Relaxed structures from a DFT study of As on Si's site in HfSiO4 (I41/amd)

They can include metastable forms and reference structures, such as a clean host or a free molecule. Learned potentials proposed many of the starting structures, and made any amorphous part.

A periodic cell (AsHf42O168Si41, charge -1), relaxed in r2SCAN:
252
Lattice="-13.1625 0 5.9708 -6.5812 -13.1625 0 3.2906 3.2906 14.927" pbc="T T T"
O -4.514 -8.23 0.348
Si -3.297 -4.942 0.747
O -7.069 -12.84 0.813
O -6.564 -10.387 1.121
O -9.85 -12.737 1.79
O -3.295 -6.157 1.828
O -3.31 -3.728 1.831
As -6.293 -11.81 2.244
Si -6.586 -4.956 2.235
Hf -3.282 -1.644 2.221
O -7.796 -8.241 2.649
O -5.359 -1.647 2.649
O -5.365 -8.247 2.69
O -1.233 -1.64 2.65
O -11.929 -11.523 3.317
O -7.803 -4.936 3.317
O -5.372 -4.93 3.319
O -7.718 -11.527 3.36
Hf -9.801 -11.518 3.717
O -5.261 -11.026 3.66
Hf -9.874 -4.938 3.732
Hf -3.301 -4.924 3.73
Si -6.574 -1.644 3.729
Si -6.598 -8.222 3.751
O -9.873 -7.01 4.145
O -9.871 -2.866 4.148
O -3.298 -2.854 4.143
O -3.291 -0.422 4.131
O -9.864 -9.44 4.151
O -3.298 -6.982 4.16
O -13.171 -9.449 4.812
O -13.168 -7.02 4.812
O -6.583 -6.974 4.802
O -6.583 -2.856 4.812
O -6.581 -0.429 4.811
O 0.045 -0.402 4.803
O -6.706 -9.36 4.905
Hf -13.157 -11.517 5.223
Si -9.878 -8.222 5.229
Hf -13.17 -4.954 5.231
Hf -6.585 -4.926 5.224
Si -9.876 -1.64 5.219
Si -3.292 -1.633 5.216
Hf -6.54 -11.447 5.255
O -17.689 -11.564 5.645
O -11.088 -11.515 5.637
O -8.653 -11.502 5.637
O -11.093 -4.939 5.637
O -8.66 -4.927 5.641
O -4.513 -4.919 5.641
O -2.079 -4.92 5.641
O -15.249 -11.525 5.653
O -15.243 -8.222 6.305
O -11.101 -8.226 6.302
O -8.682 -8.185 6.331
O -4.507 -8.231 6.305
O -11.098 -1.621 6.288
O -8.664 -1.627 6.305
O -4.508 -1.633 6.3
O -2.074 -1.631 6.294
Hf -13.2 -1.643 6.634
Si -16.474 -11.512 6.733
Si -9.87 -11.508 6.711
Hf -13.172 -8.229 6.72
Hf -6.597 -8.204 6.726
Si -9.879 -4.924 6.718
Si -3.296 -4.924 6.719
Hf -6.587 -1.635 6.717
O -13.16 -10.296 7.132
O -13.166 -6.16 7.135
O -6.585 -6.135 7.133
O -13.184 -3.735 7.114
O -6.588 -3.703 7.135
O -6.581 0.435 7.134
O -0.011 0.426 7.15
O -6.58 -10.283 7.162
O -16.454 -10.282 7.798
O -9.868 -10.293 7.797
O -9.884 -6.136 7.804
O -3.3 -6.142 7.798
O -9.882 -3.703 7.793
O -3.295 -3.708 7.797
O -3.287 0.439 7.797
O -9.891 0.455 7.843
Si -13.16 -11.509 8.214
Hf -16.456 -8.231 8.228
Hf -9.878 -8.217 8.212
Hf -3.29 -8.224 8.22
Si -13.174 -4.934 8.206
Si -6.587 -4.92 8.212
Hf -9.893 -1.619 8.21
Hf -3.292 -1.635 8.205
Si 0.006 1.645 8.216
O -14.374 -8.209 8.617
O -11.947 -8.221 8.628
O -7.802 -8.214 8.628
O -5.365 -8.218 8.628
O -1.221 -1.651 8.618
O -11.969 -1.625 8.577
O -7.808 -1.632 8.626
O -5.37 -1.637 8.621
O -14.36 -11.497 9.304
O -11.933 -11.51 9.284
O -14.387 -4.93 9.29
O -11.956 -4.925 9.286
O -7.806 -4.922 9.289
O -5.371 -4.926 9.291
O -1.21 1.647 9.298
O 1.228 1.64 9.285
Hf -9.864 -11.511 9.701
Si -13.165 -8.214 9.705
Si -6.583 -8.224 9.704
Hf -9.882 -4.923 9.7
Hf -3.297 -4.934 9.703
Si -0.005 -1.653 9.697
Si -13.166 -1.614 9.684
Si -6.587 -1.637 9.701
Hf -16.455 -11.474 9.783
O -16.337 -9.401 10.141
O -9.876 -9.437 10.115
O -9.88 -7 10.119
O -3.293 -7.012 10.107
O -3.296 -2.86 10.112
O -9.891 -2.847 10.113
O -9.898 -0.414 10.132
O -3.291 -0.427 10.115
O -13.161 -9.428 10.788
O -6.587 -9.444 10.778
O -13.17 -6.995 10.782
O -6.591 -7.005 10.779
O -6.587 -2.854 10.78
O -13.158 -2.838 10.767
O -6.578 -0.422 10.781
O -0.005 -0.437 10.774
Hf -13.147 -11.507 11.188
Si -16.438 -8.195 11.213
Si -9.881 -8.221 11.194
Si -3.286 -8.23 11.189
Hf -13.172 -4.916 11.19
Hf -6.589 -4.929 11.195
Si -9.879 -1.636 11.201
Si -3.295 -1.645 11.193
Hf 0.003 1.64 11.185
O -15.203 -11.513 11.638
O -11.097 -4.929 11.606
O -8.668 -4.924 11.601
O -4.513 -4.936 11.607
O -2.084 -4.941 11.607
O -4.5 1.644 11.604
O -2.072 1.649 11.607
O -17.64 -11.578 11.742
O -4.52 -8.229 12.245
O -15.234 -8.187 12.304
O -11.096 -8.221 12.274
O -8.666 -8.226 12.274
O -2.079 -1.654 12.272
O -11.082 -1.648 12.295
O -8.654 -1.644 12.272
O -4.511 -1.649 12.272
Hf -13.162 -8.213 12.695
Hf -6.598 -8.214 12.681
Si -9.88 -4.939 12.686
Si -3.299 -4.943 12.694
Hf -0.008 -1.655 12.683
Hf -13.159 -1.623 12.674
Hf -6.582 -1.64 12.687
Si -9.815 1.63 12.743
Si -3.288 1.639 12.688
O -13.143 -10.292 13.103
O -6.57 -10.306 13.101
O -13.164 -6.14 13.1
O -6.622 -6.129 13.074
O -13.167 -3.707 13.095
O -6.581 -3.711 13.104
O -6.564 0.432 13.1
O -0.033 0.419 13.072
O -16.403 -10.301 13.798
O -9.88 -10.306 13.765
O -9.881 -6.157 13.764
O -3.305 -6.159 13.768
O -9.871 -3.727 13.769
O -3.293 -3.727 13.77
O -9.797 0.415 13.817
O -3.291 0.419 13.763
Hf -3.354 -8.271 14.152
Hf -9.879 -8.234 14.184
Si -13.167 -4.923 14.178
Si -6.587 -4.934 14.178
Hf -9.871 -1.659 14.192
Hf -3.292 -1.668 14.186
Si -6.564 1.65 14.176
Si -0.023 1.624 14.162
O -5.446 -8.101 14.503
O -14.377 -8.218 14.604
O -11.949 -8.22 14.597
O -7.833 -8.232 14.605
O -11.947 -1.653 14.595
O -7.795 -1.656 14.595
O -5.364 -1.65 14.593
O -1.221 -1.65 14.592
O 1.181 1.524 15.235
O -1.235 1.647 15.245
O -14.384 -4.93 15.258
O -11.951 -4.931 15.259
O -7.802 -4.942 15.261
O -5.37 -4.949 15.257
O -7.774 1.649 15.256
O -5.351 1.641 15.26
Si -13.161 -8.224 15.682
Si -6.585 -8.213 15.655
Hf -9.877 -4.952 15.672
Hf -3.292 -5.016 15.69
Si -6.578 -1.655 15.674
Hf -9.855 1.629 15.673
Hf -3.287 1.636 15.674
O -16.447 -9.452 16.091
O -9.883 -9.45 16.092
O -9.881 -7.018 16.092
O -9.872 -2.884 16.088
O -3.291 -2.888 16.092
O -9.877 -0.457 16.09
O -3.292 -0.445 16.083
O -13.155 -9.446 16.752
O -13.156 -7.008 16.759
O -6.574 -7.016 16.759
O -13.171 -2.868 16.751
O -6.58 -2.871 16.752
O -6.575 -0.438 16.752
Si -9.864 -8.235 17.176
Hf -13.172 -4.942 17.17
Hf -6.579 -4.945 17.168
Si -9.876 -1.67 17.17
Hf -6.568 1.64 17.155
O -11.085 1.594 17.548
O -8.64 1.566 17.527
O -11.095 -4.943 17.581
O -8.658 -4.946 17.582
O -4.5 1.634 17.578
O -15.228 -8.216 18.226
O -11.095 -1.671 18.244
O -8.657 -1.668 18.245
O -11.085 -8.23 18.255
Si -9.853 1.585 18.603
Hf -13.174 -8.235 18.674
Si -9.877 -4.945 18.658
O -13.175 -6.159 19.084
O -13.176 -3.729 19.073
O -6.576 2.852 19.051
O -9.803 2.829 19.602
O -9.873 0.393 19.707
Si -13.175 -4.941 20.161
O -11.956 -1.656 20.561

A periodic cell (AsHf42O168Si41, charge -3), relaxed in r2SCAN:
252
Lattice="-13.1625 0 5.9708 -6.5812 -13.1625 0 3.2906 3.2906 14.927" pbc="T T T"
O -4.5 -8.249 0.341
O -6.869 -12.855 0.749
Si -3.287 -4.935 0.746
O -6.484 -10.385 1.098
O -9.846 -12.744 1.795
O -3.286 -6.147 1.826
O -3.295 -3.715 1.821
As -5.775 -11.869 2.129
Si -6.578 -4.962 2.229
Hf -3.264 -1.62 2.227
O -5.355 -1.636 2.649
O -1.219 -1.639 2.622
O -7.799 -8.234 2.655
O -5.352 -8.225 2.686
O -11.971 -11.515 3.339
O -7.796 -4.932 3.311
O -5.364 -4.925 3.314
O -7.889 -11.342 3.518
O -5.174 -10.896 3.616
Si -6.588 -8.204 3.739
Hf -9.866 -4.939 3.722
Hf -3.295 -4.917 3.716
Si -6.568 -1.64 3.732
Hf -9.784 -11.499 3.79
O -9.876 -2.877 4.136
O -3.287 -2.86 4.147
O -3.287 -0.434 4.142
O -9.92 -9.407 4.167
O -9.869 -6.99 4.158
O -3.293 -6.959 4.17
O -13.192 -9.438 4.825
O -13.157 -7.012 4.807
O -6.58 -6.954 4.791
O -6.561 -2.858 4.806
O -6.601 -0.433 4.822
O 0.027 -0.422 4.815
O -6.672 -9.321 4.908
Hf -6.636 -11.439 5.084
Hf -13.257 -11.515 5.247
Si -9.891 -8.203 5.242
Hf -13.16 -4.952 5.23
Hf -6.578 -4.92 5.221
Si -9.854 -1.65 5.207
Si -3.293 -1.639 5.221
O -17.683 -11.539 5.483
O -11.084 -4.938 5.634
O -8.652 -4.926 5.639
O -4.507 -4.914 5.639
O -2.07 -4.912 5.641
O -15.344 -11.525 5.682
O -11.163 -11.514 5.697
O -8.701 -11.52 5.76
O -15.229 -8.186 6.296
O -11.108 -8.205 6.321
O -8.687 -8.186 6.337
O -4.493 -8.212 6.308
O -8.636 -1.692 6.282
O -11.073 -1.601 6.275
O -4.509 -1.638 6.306
O -2.083 -1.638 6.308
Hf -13.178 -1.632 6.608
Hf -13.177 -8.23 6.728
Hf -6.596 -8.217 6.722
Si -9.87 -4.926 6.717
Si -3.29 -4.918 6.714
Hf -6.584 -1.635 6.721
Si -16.697 -11.554 6.833
Si -9.948 -11.51 6.761
O -6.597 -10.271 7.142
O -13.155 -6.163 7.134
O -6.584 -6.136 7.132
O -13.173 -3.749 7.099
O -6.574 -3.708 7.132
O -0.02 0.409 7.147
O -13.188 -10.289 7.154
O -6.604 0.424 7.164
O -16.334 -10.256 7.818
O -9.921 -10.286 7.841
O -9.878 -6.137 7.805
O -3.296 -6.134 7.793
O -9.871 -3.714 7.795
O -3.295 -3.709 7.799
O -9.617 0.372 7.833
O -3.343 0.432 7.845
Si -13.169 -11.508 8.226
Si -6.593 -11.513 8.176
Hf -16.441 -8.25 8.228
Hf -9.88 -8.216 8.22
Hf -3.294 -8.221 8.211
Si -13.164 -4.933 8.201
Si -6.584 -4.923 8.209
Hf -9.853 -1.613 8.211
Hf -3.288 -1.634 8.214
O -14.359 -8.179 8.623
O -11.939 -8.217 8.646
O -7.81 -8.213 8.635
O -5.367 -8.218 8.626
O -11.941 -1.66 8.566
O -7.781 -1.682 8.633
O -1.225 -1.652 8.624
O -5.354 -1.646 8.634
O -11.935 -11.508 9.296
O -14.377 -4.926 9.286
O -11.949 -4.925 9.285
O -7.8 -4.922 9.29
O -5.368 -4.927 9.289
O -1.22 1.649 9.282
O 1.213 1.645 9.257
O -14.326 -11.476 9.357
Hf -9.872 -11.511 9.712
Si -13.16 -8.2 9.717
Si -6.585 -8.224 9.701
Hf -9.877 -4.915 9.694
Hf -3.293 -4.932 9.696
Si -0.002 -1.654 9.691
Si -13.152 -1.591 9.654
Si -6.571 -1.649 9.71
Hf -16.411 -11.441 9.792
O -9.866 -9.432 10.137
O -9.873 -6.993 10.126
O -3.315 -7.012 10.085
O -9.872 -2.853 10.124
O -3.292 -2.86 10.118
O -9.896 -0.41 10.138
O -3.283 -0.427 10.136
O -16.271 -9.37 10.165
O -13.157 -2.83 10.742
O -13.152 -9.411 10.804
O -6.59 -9.448 10.769
O -13.161 -6.981 10.792
O -6.593 -7.003 10.774
O -6.573 -2.861 10.794
O -6.571 -0.429 10.785
O -0.007 -0.436 10.766
Hf -13.143 -11.502 11.194
Si -16.419 -8.167 11.222
Si -9.872 -8.21 11.205
Si -3.302 -8.231 11.169
Hf -13.166 -4.894 11.187
Hf -6.586 -4.935 11.198
Si -3.288 -1.65 11.203
Si -9.874 -1.632 11.2
Hf 0.002 1.639 11.16
O -11.091 -4.926 11.606
O -8.661 -4.928 11.605
O -4.514 -4.929 11.594
O -2.084 -4.941 11.592
O -4.493 1.648 11.613
O -2.068 1.648 11.61
O -17.65 -11.575 11.696
O -15.197 -11.51 11.66
O -4.537 -8.223 12.223
O -15.222 -8.158 12.321
O -11.086 -8.21 12.283
O -8.659 -8.219 12.285
O -11.076 -1.656 12.293
O -4.506 -1.653 12.277
O -2.07 -1.658 12.276
O -8.649 -1.641 12.274
Hf -13.154 -8.203 12.704
Hf -6.589 -8.219 12.691
Si -9.875 -4.938 12.686
Si -3.298 -4.936 12.682
Hf -0.001 -1.652 12.678
Hf -13.161 -1.604 12.659
Hf -6.575 -1.643 12.69
Si -9.851 1.631 12.72
Si -3.28 1.636 12.696
O -13.132 -10.288 13.104
O -6.572 -10.31 13.084
O -13.155 -6.132 13.105
O -6.613 -6.134 13.08
O -13.162 -3.701 13.086
O -6.575 -3.715 13.108
O -6.555 0.43 13.099
O -0.024 0.42 13.066
O -3.324 -6.155 13.739
O -16.423 -10.299 13.78
O -9.87 -10.304 13.769
O -9.876 -6.155 13.767
O -9.867 -3.727 13.767
O -3.283 -3.72 13.75
O -9.82 0.415 13.801
O -3.283 0.416 13.766
Hf -3.333 -8.276 14.138
Hf -9.872 -8.231 14.198
Si -13.16 -4.911 14.175
Si -6.581 -4.938 14.185
Hf -9.873 -1.661 14.186
Hf -3.284 -1.684 14.198
Si -0.016 1.628 14.154
Si -6.558 1.65 14.172
O -5.438 -8.138 14.52
O -14.379 -8.219 14.607
O -11.95 -8.218 14.594
O -7.824 -8.236 14.617
O -11.941 -1.655 14.596
O -7.792 -1.658 14.591
O -5.363 -1.654 14.59
O -1.209 -1.64 14.589
O -7.779 1.649 15.235
O 1.196 1.559 15.216
O -1.228 1.65 15.239
O -5.368 -4.961 15.261
O -14.381 -4.921 15.25
O -11.944 -4.918 15.255
O -7.804 -4.936 15.256
O -5.346 1.638 15.255
Hf -9.864 1.623 15.643
Si -13.161 -8.223 15.684
Si -6.575 -8.213 15.681
Hf -3.28 -5.094 15.696
Hf -9.871 -4.95 15.678
Si -6.576 -1.661 15.672
Hf -3.28 1.634 15.682
O -16.468 -9.458 16.072
O -9.895 -9.447 16.096
O -9.895 -7.018 16.094
O -9.868 -2.884 16.084
O -3.282 -2.886 16.082
O -9.876 -0.465 16.073
O -3.286 -0.443 16.084
O -13.155 -9.457 16.733
O -13.15 -6.994 16.739
O -6.611 -6.993 16.748
O -13.166 -2.866 16.749
O -6.579 -2.875 16.75
O -6.568 -0.441 16.742
Hf -6.566 1.643 17.146
Si -9.876 -8.232 17.191
Hf -6.574 -4.961 17.18
Hf -13.166 -4.943 17.171
Si -9.87 -1.67 17.163
O -8.641 1.535 17.49
O -11.09 1.559 17.509
O -11.091 -4.932 17.579
O -8.663 -4.941 17.579
O -4.492 1.627 17.576
O -15.229 -8.201 18.164
O -11.091 -1.668 18.235
O -8.65 -1.665 18.235
O -11.109 -8.228 18.26
Si -9.855 1.567 18.564
Hf -13.174 -8.228 18.702
Si -9.876 -4.944 18.662
O -6.559 2.827 19.025
O -13.156 -6.127 19.055
O -13.179 -3.713 19.075
O -9.814 2.834 19.507
O -9.864 0.386 19.682
Si -13.163 -4.934 20.157
O -11.948 -1.65 20.553

A periodic cell (AsHf42O168Si41, charge -2, atomic moments summing to 0.7 μB), relaxed in r2SCAN:
252
Lattice="-13.1625 0 5.9708 -6.5812 -13.1625 0 3.2906 3.2906 14.927" pbc="T T T"
O -4.502 -8.239 0.342
Si -3.288 -4.939 0.746
O -6.948 -12.85 0.792
O -6.531 -10.375 1.104
O -9.835 -12.745 1.792
O -3.287 -6.155 1.824
O -3.299 -3.724 1.826
As -5.933 -11.832 2.128
Si -6.578 -4.959 2.233
Hf -3.268 -1.631 2.228
O -1.223 -1.652 2.635
O -5.353 -1.644 2.647
O -7.795 -8.232 2.651
O -5.354 -8.243 2.686
O -11.946 -11.518 3.328
O -7.797 -4.934 3.313
O -5.364 -4.93 3.316
O -7.807 -11.433 3.488
O -5.235 -10.988 3.643
Si -6.591 -8.214 3.744
Hf -9.866 -4.941 3.725
Hf -3.295 -4.921 3.722
Si -6.566 -1.644 3.73
Hf -9.738 -11.509 3.759
O -9.87 -2.873 4.138
O -3.291 -2.861 4.149
O -3.285 -0.432 4.14
O -9.886 -9.421 4.159
O -9.87 -6.999 4.154
O -3.294 -6.976 4.16
O -13.173 -9.442 4.817
O -13.16 -7.016 4.808
O -6.576 -6.963 4.792
O -6.567 -2.858 4.809
O -6.585 -0.433 4.815
O 0.041 -0.416 4.811
O -6.682 -9.336 4.91
Hf -13.168 -11.516 5.216
Hf -6.611 -11.445 5.175
Si -9.881 -8.213 5.237
Hf -13.16 -4.956 5.23
Hf -6.578 -4.923 5.222
Si -9.86 -1.648 5.21
Si -3.289 -1.638 5.221
O -17.649 -11.557 5.568
O -11.085 -4.94 5.634
O -8.653 -4.927 5.638
O -4.506 -4.92 5.639
O -2.07 -4.921 5.64
O -15.258 -11.512 5.651
O -11.125 -11.516 5.679
O -8.678 -11.504 5.734
O -15.232 -8.212 6.3
O -11.102 -8.216 6.313
O -8.683 -8.185 6.338
O -4.496 -8.222 6.306
O -8.644 -1.664 6.29
O -11.079 -1.617 6.279
O -4.504 -1.637 6.306
O -2.076 -1.638 6.305
Hf -13.186 -1.643 6.62
Si -16.503 -11.531 6.748
Hf -13.169 -8.233 6.722
Hf -6.594 -8.211 6.726
Si -9.871 -4.927 6.716
Si -3.289 -4.924 6.715
Hf -6.58 -1.634 6.717
Si -9.917 -11.509 6.753
O -13.167 -10.293 7.143
O -13.159 -6.165 7.134
O -6.581 -6.135 7.132
O -13.17 -3.746 7.108
O -6.576 -3.705 7.134
O -6.588 0.429 7.147
O -6.587 -10.275 7.157
O -0.016 0.416 7.151
O -16.406 -10.281 7.801
O -9.905 -10.289 7.834
O -9.879 -6.137 7.804
O -3.293 -6.14 7.795
O -9.873 -3.709 7.791
O -3.291 -3.712 7.798
O -9.723 0.409 7.818
O -3.32 0.434 7.834
Si -13.161 -11.51 8.218
Si -6.583 -11.515 8.197
Hf -16.448 -8.237 8.222
Hf -9.877 -8.216 8.219
Hf -3.288 -8.224 8.212
Si -13.166 -4.937 8.204
Si -6.582 -4.922 8.21
Hf -9.866 -1.625 8.204
Hf -3.286 -1.636 8.213
O -14.366 -8.201 8.619
O -11.942 -8.218 8.636
O -7.803 -8.213 8.635
O -5.36 -8.217 8.63
O -7.791 -1.656 8.628
O -1.22 -1.654 8.623
O -11.949 -1.618 8.572
O -5.358 -1.644 8.628
O -14.343 -11.486 9.328
O -11.935 -11.511 9.295
O -14.379 -4.934 9.288
O -11.949 -4.929 9.286
O -7.799 -4.922 9.288
O -5.365 -4.928 9.289
O -1.213 1.647 9.294
O 1.223 1.64 9.272
Hf -9.868 -11.513 9.713
Si -13.162 -8.209 9.709
Si -6.58 -8.224 9.704
Hf -9.876 -4.921 9.696
Hf -3.29 -4.933 9.699
Si 0.001 -1.655 9.694
Si -13.158 -1.602 9.669
Si -6.576 -1.643 9.704
Hf -16.432 -11.467 9.79
O -16.316 -9.392 10.146
O -9.867 -9.435 10.132
O -9.873 -6.997 10.124
O -3.293 -7.013 10.098
O -9.879 -2.85 10.115
O -3.289 -2.861 10.117
O -9.891 -0.415 10.127
O -3.282 -0.429 10.131
O -13.154 -9.421 10.795
O -6.582 -9.447 10.773
O -13.163 -6.991 10.786
O -6.586 -7.003 10.777
O -6.575 -2.858 10.787
O -13.151 -2.837 10.752
O -6.571 -0.427 10.784
O -0.002 -0.439 10.771
Hf -13.144 -11.507 11.188
Si -16.428 -8.186 11.213
Si -9.871 -8.215 11.202
Si -3.285 -8.231 11.181
Hf -13.165 -4.905 11.187
Hf -6.583 -4.932 11.196
Si -3.287 -1.65 11.201
Si -9.874 -1.635 11.197
Hf 0.005 1.638 11.175
O -15.202 -11.512 11.646
O -11.09 -4.929 11.606
O -8.661 -4.926 11.603
O -4.507 -4.932 11.599
O -2.076 -4.94 11.598
O -4.495 1.644 11.612
O -2.068 1.646 11.611
O -17.646 -11.579 11.715
O -4.519 -8.227 12.236
O -15.224 -8.179 12.306
O -11.087 -8.215 12.279
O -8.657 -8.222 12.282
O -11.074 -1.651 12.294
O -4.504 -1.653 12.277
O -2.07 -1.659 12.276
O -8.648 -1.642 12.271
Hf -13.154 -8.21 12.697
Hf -6.586 -8.218 12.686
Si -9.874 -4.939 12.685
Si -3.292 -4.939 12.686
Hf 0 -1.655 12.681
Hf -13.157 -1.613 12.666
Hf -6.575 -1.643 12.688
Si -9.837 1.63 12.729
Si -3.281 1.636 12.694
O -13.136 -10.291 13.102
O -6.567 -10.31 13.092
O -13.155 -6.138 13.102
O -6.61 -6.132 13.079
O -13.161 -3.705 13.089
O -6.575 -3.713 13.104
O -6.559 0.43 13.099
O -0.026 0.416 13.07
O -3.304 -6.159 13.749
O -16.411 -10.302 13.789
O -9.871 -10.306 13.768
O -9.874 -6.155 13.765
O -9.865 -3.728 13.768
O -3.281 -3.725 13.759
O -9.805 0.415 13.809
O -3.284 0.416 13.766
Hf -3.335 -8.274 14.148
Hf -9.868 -8.233 14.192
Si -13.159 -4.917 14.175
Si -6.58 -4.935 14.181
Hf -9.868 -1.661 14.19
Hf -3.284 -1.677 14.194
Si -6.558 1.649 14.173
Si -0.016 1.624 14.159
O -5.429 -8.129 14.511
O -14.373 -8.22 14.602
O -11.944 -8.221 14.593
O -7.816 -8.234 14.613
O -11.94 -1.655 14.596
O -7.79 -1.658 14.592
O -5.36 -1.653 14.591
O -1.21 -1.647 14.59
O 1.194 1.54 15.223
O -7.772 1.649 15.246
O -1.228 1.648 15.242
O -14.376 -4.927 15.254
O -11.944 -4.926 15.256
O -7.799 -4.938 15.257
O -5.365 -4.949 15.258
O -5.345 1.639 15.256
Si -13.156 -8.225 15.679
Si -6.566 -8.215 15.672
Hf -3.284 -5.05 15.69
Hf -9.868 -4.95 15.676
Si -6.574 -1.66 15.672
Hf -9.856 1.624 15.659
Hf -3.278 1.634 15.68
O -16.448 -9.456 16.083
O -9.88 -9.449 16.089
O -9.878 -7.017 16.088
O -9.867 -2.884 16.086
O -3.282 -2.886 16.087
O -9.873 -0.461 16.082
O -3.286 -0.445 16.083
O -13.152 -9.453 16.74
O -13.15 -7.002 16.746
O -13.163 -2.868 16.75
O -6.569 -0.441 16.745
O -6.578 -7.001 16.751
O -6.577 -2.874 16.751
Hf -6.561 1.638 17.149
Si -9.859 -8.234 17.18
Hf -6.572 -4.956 17.176
Hf -13.161 -4.942 17.17
Si -9.869 -1.67 17.166
O -11.083 1.575 17.531
O -8.634 1.551 17.51
O -11.088 -4.939 17.579
O -8.657 -4.941 17.579
O -4.491 1.63 17.576
O -15.219 -8.211 18.201
O -11.092 -8.229 18.246
O -11.09 -1.67 18.24
O -8.65 -1.667 18.24
Si -9.849 1.575 18.584
Hf -13.16 -8.232 18.675
Si -9.871 -4.944 18.659
O -6.558 2.84 19.038
O -13.16 -6.145 19.066
O -13.171 -3.722 19.073
O -9.802 2.829 19.559
O -9.864 0.386 19.693
Si -13.164 -4.939 20.157
O -11.948 -1.655 20.557
